Relaxed structures: MoCrB8

One point defect at a time was put into MoCrB8: B vacancy (site 2 of 4); H interstitial. The perfect cell has 30 atoms. Its lattice was held, and the atoms relaxed.

MoCrB8 (C2/m), relaxed in PBE (VASP):
{"group": "C2/m", "cell": {"a": 7.464, "b": 2.912, "c": 7.441, "beta": 98.28}, "sites": [["B", "4i", 0.0743, 0, 0.7232], ["B", "4i", 0.0748, 0.5, 0.2405], ["B", "4i", 0.2313, 0, 0.5705], ["B", "4i", 0.2327, 0.5, 0.0847], ["Cr", "2d", 0, 0.5, 0.5], ["Mo", "2a", 0, 0, 0]]}

A neutral B vacancy (site 2 of 4) in MoCrB8 (C2/m), 30-atom cell, relaxed in PBE (VASP):
29
Lattice="3.7318 -4.3677 -0.0031 -3.7318 -4.3677 0.0031 1.0659 0 -7.3642" pbc="T T T"
Mo 1.03 -5.828 -7.359
Mo 1.03 -2.907 -7.359
B 2.76 -4.368 -6.832
B -1.031 -5.982 -6.574
B -1.031 -2.753 -6.574
B 1.322 -7.283 -5.585
B 1.406 -4.368 -5.614
B 1.322 -1.452 -5.585
B 0.249 -5.817 -5.312
B 3.942 -4.368 -5.347
B 0.249 -2.918 -5.312
B -1.123 -5.827 -4.236
B 2.619 -4.368 -4.19
B -1.123 -2.908 -4.236
Cr 0.525 -7.271 -3.686
Cr 0.542 -4.368 -3.704
Cr 0.525 -1.464 -3.686
B -1.54 -4.368 -3.171
B 2.183 -5.822 -3.145
B 2.183 -2.913 -3.145
B -2.881 -4.368 -2.127
B 0.801 -5.793 -2.046
B 0.801 -2.942 -2.046
B -0.245 -7.277 -1.762
B -0.377 -4.368 -1.816
B -0.245 -1.458 -1.762
B 2.089 -5.801 -0.655
B 2.089 -2.935 -0.655
Mo -3.637 -4.368 0.001

A neutral H interstitial in MoCrB8 (C2/m), 30-atom cell, relaxed in PBE (VASP):
31
Lattice="3.7318 -4.3677 -0.0031 -3.7318 -4.3677 0.0031 1.0659 0 -7.3642" pbc="T T T"
Mo -2.568 -4.408 -7.355
Mo 1.129 -2.932 -7.358
B -0.969 -2.898 -6.85
B 2.784 -4.397 -6.733
B -0.979 -6.06 -6.356
B 1.534 -7.321 -5.58
B 1.4 -4.384 -5.6
B 1.281 -1.492 -5.567
B 0.396 -5.862 -5.27
B 4.029 -4.381 -5.321
B 0.17 -2.951 -5.331
B -1.054 -5.846 -4.277
B 2.677 -4.383 -4.216
B -1.06 -2.949 -4.108
Cr 0.593 -7.299 -3.68
Cr 0.611 -4.386 -3.69
Cr 0.577 -1.476 -3.665
B 2.248 -2.913 -3.249
B 2.241 -5.845 -3.145
B -1.49 -4.382 -3.075
B -2.941 -4.363 -2.087
B 0.888 -5.848 -2.041
B 1.016 -2.911 -2.025
B -0.34 -7.281 -1.78
B -0.095 -4.365 -1.79
B -0.214 -1.48 -1.756
B -1.565 -4.17 -0.974
B 2.134 -5.844 -0.623
B 2.16 -2.995 -0.519
H -1.82 -5.21 -0.12
Mo 0.018 -5.823 -0.001
